Relaxed structures: ZrTaCSn

In ZrTaCSn, one C atom in 8 (next to 6 Zr) was replaced by B, N or O. All runs used one cell of 32 atoms, in which the atoms and the lattice relaxed.

ZrTaCSn (P-3m1), relaxed in HSE06:
{"group": "P-3m1", "cell": {"a": 3.303, "c": 14.087}, "sites": [["C", "1a", 0, 0, 0], ["C", "1b", 0, 0, 0.5], ["Sn", "2d", "1/3", "2/3", 0.2605], ["Ta", "2d", "1/3", "2/3", 0.578], ["Zr", "2d", "1/3", "2/3", 0.9105]]}

ZrTaCSn (P-3m1), relaxed in HISS:
{"group": "P-3m1", "cell": {"a": 3.307, "c": 13.981}, "sites": [["C", "1a", 0, 0, 0], ["C", "1b", 0, 0, 0.5], ["Sn", "2d", "1/3", "2/3", 0.2611], ["Ta", "2d", "1/3", "2/3", 0.5772], ["Zr", "2d", "1/3", "2/3", 0.9103]]}

B substituting for C (next to 6 Zr) in ZrTaCSn (P-3m1), 1 in 8, relaxed in r2SCAN:
{"group": "P-3m1", "cell": {"a": 6.693, "c": 14.032}, "sites": [["B", "1a", 0, 0, 0], ["C", "1b", 0, 0, 0.5], ["C", "3e", 0, 0.5, 0], ["C", "3f", 0, 0.5, 0.5], ["Sn", "2d", "1/3", "2/3", 0.2628], ["Sn", "6i", 0.1671, 0.3342, 0.7382], ["Ta", "2d", "1/3", "2/3", 0.5761], ["Ta", "6i", 0.1666, 0.3333, 0.4237], ["Zr", "2d", "1/3", "2/3", 0.9107], ["Zr", "6i", 0.1689, 0.3377, 0.0912]]}

B substituting for C (next to 6 Zr) in ZrTaCSn (P-3m1), 1 in 8, relaxed in PBEsol:
{"group": "P-3m1", "cell": {"a": 6.59, "c": 14.089}, "sites": [["B", "1a", 0, 0, 0], ["C", "1b", 0, 0, 0.5], ["C", "3e", 0, 0.5, 0], ["C", "3f", 0, 0.5, 0.5], ["Sn", "2d", "1/3", "2/3", 0.2615], ["Sn", "6i", 0.167, 0.334, 0.7395], ["Ta", "2d", "1/3", "2/3", 0.5782], ["Ta", "6i", 0.1666, 0.3332, 0.4217], ["Zr", "2d", "1/3", "2/3", 0.911], ["Zr", "6i", 0.1691, 0.3382, 0.0911]]}

B substituting for C (next to 6 Zr) in ZrTaCSn (P-3m1), 1 in 8, relaxed in HSE06:
{"group": "P-3m1", "cell": {"a": 6.662, "c": 14.018}, "sites": [["B", "1a", 0, 0, 0], ["C", "1b", 0, 0, 0.5], ["C", "3e", 0, 0.5, 0], ["C", "3f", 0, 0.5, 0.5], ["Sn", "2d", "1/3", "2/3", 0.2622], ["Sn", "6i", 0.1671, 0.3341, 0.7387], ["Ta", "2d", "1/3", "2/3", 0.5764], ["Ta", "6i", 0.1667, 0.3333, 0.4235], ["Zr", "2d", "1/3", "2/3", 0.9112], ["Zr", "6i", 0.1689, 0.3378, 0.0908]]}

B substituting for C (next to 6 Zr) in ZrTaCSn (P-3m1), 1 in 8, relaxed in HISS:
{"group": "P-3m1", "cell": {"a": 6.657, "c": 13.949}, "sites": [["B", "1a", 0, 0, 0], ["C", "1b", 0, 0, 0.5], ["C", "3e", 0, 0.5, 0], ["C", "3f", 0, 0.5, 0.5], ["Sn", "2d", "1/3", "2/3", 0.2626], ["Sn", "6i", 0.1671, 0.3342, 0.7384], ["Ta", "2d", "1/3", "2/3", 0.5758], ["Ta", "6i", 0.1667, 0.3333, 0.424], ["Zr", "2d", "1/3", "2/3", 0.911], ["Zr", "6i", 0.1688, 0.3376, 0.0909]]}

N substituting for C (next to 6 Zr) in ZrTaCSn (P-3m1), 1 in 8, relaxed in r2SCAN:
{"group": "P-3m1", "cell": {"a": 6.622, "c": 14.105}, "sites": [["C", "1b", 0, 0, 0.5], ["C", "3e", 0, 0.5, 0], ["C", "3f", 0, 0.5, 0.5], ["N", "1a", 0, 0, 0], ["Sn", "2d", "1/3", "2/3", 0.2607], ["Sn", "6i", 0.1664, 0.3329, 0.7388], ["Ta", "2d", "1/3", "2/3", 0.5779], ["Ta", "6i", 0.1667, 0.3334, 0.4222], ["Zr", "2d", "1/3", "2/3", 0.9092], ["Zr", "6i", 0.1664, 0.3327, 0.0897]]}

N substituting for C (next to 6 Zr) in ZrTaCSn (P-3m1), 1 in 8, relaxed in PBEsol:
{"group": "P-3m1", "cell": {"a": 6.53, "c": 14.149}, "sites": [["C", "1b", 0, 0, 0.5], ["C", "3e", 0, 0.5, 0], ["C", "3f", 0, 0.5, 0.5], ["N", "1a", 0, 0, 0], ["Sn", "2d", "1/3", "2/3", 0.2594], ["Sn", "6i", 0.1665, 0.333, 0.7399], ["Ta", "2d", "1/3", "2/3", 0.5792], ["Ta", "6i", 0.1667, 0.3335, 0.4208], ["Zr", "2d", "1/3", "2/3", 0.9095], ["Zr", "6i", 0.1662, 0.3323, 0.0894]]}

N substituting for C (next to 6 Zr) in ZrTaCSn (P-3m1), 1 in 8, relaxed in HSE06:
{"group": "P-3m1", "cell": {"a": 6.585, "c": 14.103}, "sites": [["C", "1b", 0, 0, 0.5], ["C", "3e", 0, 0.5, 0], ["C", "3f", 0, 0.5, 0.5], ["N", "1a", 0, 0, 0], ["Sn", "2d", "1/3", "2/3", 0.26], ["Sn", "6i", 0.1664, 0.3329, 0.7394], ["Ta", "2d", "1/3", "2/3", 0.5783], ["Ta", "6i", 0.1667, 0.3335, 0.4217], ["Zr", "2d", "1/3", "2/3", 0.9098], ["Zr", "6i", 0.1664, 0.3328, 0.0891]]}

N substituting for C (next to 6 Zr) in ZrTaCSn (P-3m1), 1 in 8, relaxed in HISS:
{"group": "P-3m1", "cell": {"a": 6.582, "c": 14.024}, "sites": [["C", "1b", 0, 0, 0.5], ["C", "3e", 0, 0.5, 0], ["C", "3f", 0, 0.5, 0.5], ["N", "1a", 0, 0, 0], ["Sn", "2d", "1/3", "2/3", 0.2605], ["Sn", "6i", 0.1664, 0.3328, 0.739], ["Ta", "2d", "1/3", "2/3", 0.5778], ["Ta", "6i", 0.1667, 0.3335, 0.4223], ["Zr", "2d", "1/3", "2/3", 0.9095], ["Zr", "6i", 0.1665, 0.3331, 0.0894]]}

O substituting for C (next to 6 Zr) in ZrTaCSn (P-3m1), 1 in 8, relaxed in r2SCAN:
{"group": "P-3m1", "cell": {"a": 6.62, "c": 14.101}, "sites": [["C", "1b", 0, 0, 0.5], ["C", "3e", 0, 0.5, 0], ["C", "3f", 0, 0.5, 0.5], ["O", "1a", 0, 0, 0], ["Sn", "2d", "1/3", "2/3", 0.2611], ["Sn", "6i", 0.1665, 0.3329, 0.7387], ["Ta", "2d", "1/3", "2/3", 0.5775], ["Ta", "6i", 0.1667, 0.3334, 0.4222], ["Zr", "2d", "1/3", "2/3", 0.9087], ["Zr", "6i", 0.1692, 0.3385, 0.0907]]}

O substituting for C (next to 6 Zr) in ZrTaCSn (P-3m1), 1 in 8, relaxed in PBEsol:
{"group": "P-3m1", "cell": {"a": 6.527, "c": 14.149}, "sites": [["C", "1b", 0, 0, 0.5], ["C", "3e", 0, 0.5, 0], ["C", "3f", 0, 0.5, 0.5], ["O", "1a", 0, 0, 0], ["Sn", "2d", "1/3", "2/3", 0.2597], ["Sn", "6i", 0.1666, 0.3331, 0.7398], ["Ta", "2d", "1/3", "2/3", 0.5791], ["Ta", "6i", 0.1667, 0.3334, 0.4207], ["Zr", "2d", "1/3", "2/3", 0.909], ["Zr", "6i", 0.1686, 0.3372, 0.0903]]}

O substituting for C (next to 6 Zr) in ZrTaCSn (P-3m1), 1 in 8, relaxed in HSE06:
{"group": "P-3m1", "cell": {"a": 6.576, "c": 14.123}, "sites": [["C", "1b", 0, 0, 0.5], ["C", "3e", 0, 0.5, 0], ["C", "3f", 0, 0.5, 0.5], ["O", "1a", 0, 0, 0], ["Sn", "2d", "1/3", "2/3", 0.2604], ["Sn", "6i", 0.1665, 0.3329, 0.7394], ["Ta", "2d", "1/3", "2/3", 0.5783], ["Ta", "6i", 0.1667, 0.3334, 0.4215], ["Zr", "2d", "1/3", "2/3", 0.9093], ["Zr", "6i", 0.1693, 0.3385, 0.0901]]}

O substituting for C (next to 6 Zr) in ZrTaCSn (P-3m1), 1 in 8, relaxed in HISS:
{"group": "P-3m1", "cell": {"a": 6.585, "c": 14.013}, "sites": [["C", "1b", 0, 0, 0.5], ["C", "3e", 0, 0.5, 0], ["C", "3f", 0, 0.5, 0.5], ["O", "1a", 0, 0, 0], ["Sn", "2d", "1/3", "2/3", 0.2611], ["Sn", "6i", 0.1665, 0.3329, 0.7389], ["Ta", "2d", "1/3", "2/3", 0.5773], ["Ta", "6i", 0.1667, 0.3334, 0.4224], ["Zr", "2d", "1/3", "2/3", 0.909], ["Zr", "6i", 0.1696, 0.3391, 0.0905]]}
